Relaxed structures: Zr3InC

Films of Zr3InC were cut with (100) or (110) faces. Each has the bulk's composition, and bare surfaces. Indices refer to the conventional cell of the ordered crystal (C2/m). The in-plane lattice was held at the bulk's, and all atoms relaxed.

Zr3InC (C2/m), relaxed in PBEsol (our DFT code):
{"group": "C2/m", "cell": {"a": 10.68, "b": 4.687, "c": 8.191, "beta": 114.3}, "sites": [["C", "4i", 0.1214, 0, 0.929], ["In", "4i", 0.108, 0.5, 0.4323], ["Zr", "4i", 0.1089, 0, 0.1957], ["Zr", "4i", 0.1411, 0, 0.6705], ["Zr", "4i", 0.1424, 0.5, 0.9356]]}

Zr3InC (C2/m), relaxed in r2SCAN+SOC (our DFT code):
{"group": "C2/m", "cell": {"a": 10.797, "b": 4.733, "c": 8.243, "beta": 113.89}, "sites": [["C", "4i", 0.1206, 0, 0.9274], ["In", "4i", 0.107, 0.5, 0.4315], ["Zr", "4i", 0.1085, 0, 0.1947], ["Zr", "4i", 0.1417, 0, 0.67], ["Zr", "4i", 0.1441, 0.5, 0.9361]]}

Zr3InC (C2/m), relaxed in LDA (CP2K):
{"group": "C2/m", "cell": {"a": 10.589, "b": 4.653, "c": 8.123, "beta": 114.4}, "sites": [["C", "4i", 0.1215, 0, 0.9294], ["In", "4i", 0.1077, 0.5, 0.4318], ["Zr", "4i", 0.1093, 0, 0.1966], ["Zr", "4i", 0.1406, 0, 0.6695], ["Zr", "4i", 0.1419, 0.5, 0.9358]]}

The (100) surface of Zr3InC (C2/m), 9.7 Å film, relaxed in r2SCAN (our DFT code):
20
Lattice="4.7338 0 0 0 8.2422 0 0 0 20.6393" pbc="T T F"
In 0 2.989 6.536
C 2.367 7.079 6.536
Zr 2.367 1.028 6.563
Zr 0 7.082 6.713
Zr 2.367 4.888 6.881
In 0 0.951 8.816
Zr 2.367 7.18 9.012
C 2.367 4.887 9.056
Zr 2.367 2.666 9.293
Zr 0 4.884 9.266
Zr 0 7.184 11.346
Zr 2.367 4.967 11.373
Zr 0 2.67 11.628
C 0 4.964 11.583
In 2.367 0.657 11.824
Zr 0 4.962 13.759
Zr 2.367 2.768 13.926
Zr 0 0.581 14.076
C 0 2.772 14.104
In 2.367 6.862 14.103

The (100) surface of Zr3InC (C2/m), 9.7 Å film, relaxed in PBEsol (our DFT code):
20
Lattice="4.6871 0 0 0 8.1906 0 0 0 20.6393" pbc="T T F"
Zr 2.344 1.031 6.625
In 0 2.976 6.614
C 2.344 7.047 6.599
Zr 0 7.05 6.761
Zr 2.344 4.871 6.912
In 0 0.939 8.866
Zr 2.344 7.142 9.025
C 2.344 4.878 9.084
Zr 2.344 2.667 9.287
Zr 0 4.861 9.267
Zr 2.344 4.928 11.372
Zr 0 7.121 11.353
Zr 0 2.647 11.614
C 0 4.911 11.556
In 2.344 0.659 11.773
Zr 0 4.918 13.728
Zr 2.344 2.739 13.878
Zr 0 0.567 14.014
C 0 2.742 14.041
In 2.344 6.812 14.025

The (100) surface of Zr3InC (C2/m), 9.7 Å film, relaxed in r2SCAN+SOC (our DFT code):
20
Lattice="4.7328 0 0 0 8.2436 0 0 0 20.6393" pbc="T T F"
In 0 2.989 6.542
C 2.366 7.081 6.537
Zr 2.366 1.028 6.564
Zr 0 7.085 6.715
Zr 2.366 4.89 6.881
In 0 0.95 8.818
Zr 2.366 7.181 9.013
C 2.366 4.888 9.057
Zr 2.366 2.667 9.292
Zr 0 4.885 9.265
Zr 0 7.185 11.348
Zr 2.366 4.967 11.374
Zr 0 2.671 11.627
C 0 4.964 11.583
In 2.366 0.659 11.822
Zr 0 4.963 13.758
Zr 2.366 2.768 13.924
Zr 0 0.58 14.075
C 0 2.771 14.103
In 2.366 6.863 14.097

The (100) surface of Zr3InC (C2/m), 9.7 Å film, relaxed in LDA (CP2K):
20
Lattice="4.6536 0 0 0 8.1244 0 0 0 20.6393" pbc="T T F"
Zr 2.327 1.037 6.657
In 0 2.962 6.676
C 2.327 7.003 6.653
Zr 0 7.003 6.79
Zr 2.327 4.842 6.935
In 0 0.924 8.885
Zr 2.327 7.092 9.049
C 2.327 4.847 9.093
Zr 2.327 2.646 9.284
Zr 0 4.831 9.272
Zr 2.327 4.879 11.367
Zr 0 7.064 11.355
C 0 4.862 11.546
Zr 0 2.617 11.59
In 2.327 0.661 11.754
Zr 0 4.868 13.704
Zr 2.327 2.707 13.85
Zr 0 0.548 13.982
C 0 2.707 13.986
In 2.327 6.747 13.963

The (110) surface of Zr3InC (C2/m), 8.4 Å film, relaxed in r2SCAN (our DFT code):
20
Lattice="5.8955 -0.0242 0 -2.8066 7.6657 0 0 0 20.5335" pbc="T T F"
In 1.124 2.992 6.528
Zr 2.386 6.593 6.792
Zr 4.213 1.874 7.311
C 0.555 7.513 7.602
Zr -0.367 5.487 7.82
Zr 1.496 0.674 8.612
C 3.583 6.276 8.634
Zr 2.591 4.238 8.736
In -0.239 3.147 9.7
Zr 1.68 7.144 9.709
In 3.154 2.176 10.834
Zr -1.571 5.845 10.825
Zr 0.325 1.085 11.798
Zr 1.42 4.649 11.921
C 2.421 6.689 11.899
Zr 0.476 7.501 12.713
C -0.446 5.476 12.932
Zr 4.598 3.425 13.222
Zr -2.277 6.396 13.742
In 1.792 2.331 14.005

The (110) surface of Zr3InC (C2/m), 8.4 Å film, relaxed in PBEsol (our DFT code):
20
Lattice="5.8319 -0.0002 0 -2.7455 7.5871 0 0 0 20.5335" pbc="T T F"
In 1.136 2.981 6.566
Zr 2.402 6.557 6.819
Zr 4.173 1.879 7.372
C 0.571 7.457 7.627
Zr -0.359 5.448 7.806
Zr 1.462 0.68 8.61
C 3.558 6.243 8.669
Zr 2.574 4.226 8.766
In -0.218 3.146 9.72
Zr 1.671 7.087 9.718
In 3.123 2.142 10.814
Zr -1.511 5.788 10.815
Zr 0.331 1.062 11.767
Zr 1.444 4.608 11.923
C 2.434 6.632 11.865
Zr 0.519 7.427 12.727
C -0.411 5.418 12.907
Zr 4.564 3.409 13.161
Zr -2.242 6.318 13.714
In 1.769 2.307 13.967

The (110) surface of Zr3InC (C2/m), 8.4 Å film, relaxed in r2SCAN+SOC (our DFT code):
20
Lattice="5.8939 -0.0238 0 -2.8053 7.6669 0 0 0 20.5335" pbc="T T F"
In 1.122 2.995 6.53
Zr 2.387 6.594 6.792
Zr 4.211 1.876 7.311
C 0.556 7.515 7.602
Zr -0.367 5.489 7.82
Zr 1.495 0.674 8.612
C 3.582 6.277 8.634
Zr 2.592 4.238 8.737
In -0.239 3.15 9.699
Zr 1.68 7.145 9.709
In 3.155 2.174 10.834
Zr -1.57 5.847 10.824
Zr 0.323 1.086 11.796
Zr 1.42 4.65 11.921
C 2.422 6.69 11.9
Zr 0.476 7.502 12.713
C -0.446 5.476 12.932
Zr 4.598 3.424 13.222
Zr -2.277 6.397 13.742
In 1.793 2.329 14.003

The (110) surface of Zr3InC (C2/m), 8.4 Å film, relaxed in LDA (CP2K):
20
Lattice="5.7836 0.0053 0 -2.7157 7.5176 0 0 0 20.5335" pbc="T T F"
In 1.12 2.96 6.602
Zr 2.387 6.511 6.84
Zr 4.129 1.881 7.386
C 0.573 7.401 7.658
Zr -0.354 5.406 7.813
Zr 1.446 0.685 8.626
C 3.529 6.199 8.678
Zr 2.559 4.188 8.783
In -0.22 3.125 9.716
Zr 1.659 7.03 9.728
In 3.107 2.119 10.817
Zr -1.488 5.732 10.805
Zr 0.328 1.056 11.75
Zr 1.441 4.559 11.907
C 2.425 6.568 11.856
Zr 0.525 7.355 12.721
C -0.403 5.361 12.875
Zr 4.541 3.368 13.147
Zr -2.216 6.251 13.693
In 1.766 2.284 13.931
